Computed properties of TaNbCl8 (C2)

TaNbCl8 was built from NbCl4 (C2/m) by replacing 50% of the Nb by Ta in an ordered pattern.

Method
PBE+D3(BJ): plane-wave DFT (GPAW), gave the structure
G0W0@PBE: many-body GW (VASP), at the PBE+D3(BJ) geometry
MACE-MPA-0+D3(BJ): machine-learned potential, relaxed for itself

Computing times, on virtual CPUs of a shared server
Method | k-points | One run
PBE+D3(BJ) (GPAW) | 5×5×4 | 4 min on 2 CPUs
r2SCAN (Quantum ESPRESSO) | 5×5×4 | not given
HSE06 (VASP) | 3×3×3 | not given
G0W0@PBE (VASP) | 2×2×2 | not given
MACE-MPA-0+D3(BJ) | n/a | under 1 s on 1 CPU
One run is the wall time to compute the 10-atom cell from scratch, at fixed geometry with those k-points, plus any analysis of its bands, orbitals and charges, which differs between methods.

The G0W0@PBE gap is rough, as its k-mesh is coarse.

Structure
The crystal is monoclinic (C2). Its primitive cell in JSON:
{"lattice_angstrom": [[5.847, -3.3902, -0.0744], [5.847, 3.3902, -0.0744], [-5.363, 0.0, 6.1547]], "species": ["Cl", "Cl", "Cl", "Cl", "Cl", "Cl", "Cl", "Cl", "Ta", "Nb"], "fractional": [[0.3079, 0.3119, 0.8419], [0.6881, 0.6921, 0.1581], [0.221, 0.2145, 0.1805], [0.7855, 0.779, 0.8195], [0.7851, 0.2767, 0.3092], [0.7233, 0.2149, 0.6908], [0.2128, 0.7254, 0.6896], [0.2746, 0.7872, 0.3104], [0.221, 0.779, 0.0], [0.7807, 0.2193, 0.0]]}

Properties
Method | Band gap (eV) | Formation energy (eV/atom) | Volume per atom (Å³) | Bulk modulus (GPa)
PBE+D3(BJ) | 0.99 | −1.427 | 24.13 | n/a
G0W0@PBE | 2.36 | n/a | n/a | n/a
MACE-MPA-0+D3(BJ) | n/a | −1.500 | 24.92 | 14

In PBE+D3(BJ) the gap is indirect; the valence edge is mainly Nb d and Ta d; the conduction edge is mainly Nb d and Ta d.

Stability
At 0 K, PBE+D3(BJ) finds no imaginary vibration at the zone centre.